Computed properties of FeGaAl (I4mm)

The starting structure is a calculated one from the Alexandria database (agm003155696).

Structure relaxed by HSE06 in the program VASP. Relaxed separately: r2SCAN (VASP), the machine-learned potential PET-OMat-S and OFR2 (VASP).

Computing times, on virtual CPUs of a shared Intel Xeon server
Method | k-points | One run
HSE06 (VASP) | 5×5×5 | not given
r2SCAN (VASP) | 10×10×10 | not given
OFR2 (VASP) | 10×10×10 | not given
r2SCAN+rVV10 (VASP) | 10×10×10 | not given
PBE0 (VASP) | 5×5×5 | not given
PET-OMat-S | n/a | under 1 s on 1 CPU
PBEsol+DMFT (w2dynamics) | 20×20×20 | 4.7 min on 8 CPUs
One run is the wall time to compute the 3-atom cell from scratch, at fixed geometry with those k-points, plus any analysis of its bands, orbitals and charges, which differs between methods. Semilocal runs correct the energies, forces and stresses of HSE06 (VASP) and PBE0 (VASP) for a coarse k-mesh, and a single run's time leaves them out. DMFT's k-points and times are for primitive cells, which can have fewer atoms, and one run covers its bands and all the iterations of its loop.

The properties listed below are for a state with no moment on Fe. OFR2 is an orbital-free form of r2SCAN, made for metals, which takes the density's Laplacian in place of the kinetic energy density. OFR2 typically makes a semiconductor's gap 1.0 eV too narrow. The HSE06 k-mesh is coarse, which can put its gap about 0.05 eV off.

The crystal is tetragonal, I4mm (No. 107), with a = 3.001 Å, c = 8.304 Å. Its sites are Al 2a (0, 0, 0.349); Fe 2a (0, 0, 0.999); Ga 2a (0, 0, 0.658).

Property | Method and value
Band gap (eV) | HSE06 gives 0.93, r2SCAN gives 0.22, OFR2 gives 0.09
Formation energy (eV/atom) | HSE06 gives 0.101, r2SCAN gives −0.107, PET-OMat-S gives −0.214, OFR2 gives −0.211
Volume per atom (Å³) | HSE06 gives 12.46, r2SCAN gives 12.49, PET-OMat-S gives 13.01, OFR2 gives 12.39
Bulk modulus (GPa) | PET-OMat-S gives 128
Shear modulus (GPa) | PET-OMat-S gives 72
Debye temperature from elasticity (K) | PET-OMat-S gives 470
Highest TO phonon at Γ (cm⁻¹) | PET-OMat-S gives 358

PBE0 typically makes a semiconductor's gap 0.5 eV too wide. The hybrid PBE0 in the program VASP disagrees on the band gap, giving 1.78 eV. PBEsol in the program VASP disagrees on the shear modulus, giving 100 GPa. Dynamical mean-field theory (PBEsol+DMFT in w2dynamics; U = 6.6 eV and J = 0.82 eV on Fe d) describes the paramagnet at 600 K. Such results depend on U and J. The paramagnet is a Fermi liquid. It has a mass enhancement of 1.5 and no large unscreened d moment.

At 0 K, PBEsol in the program VASP finds no imaginary vibration at the zone centre. In HSE06 it is unstable against its elements.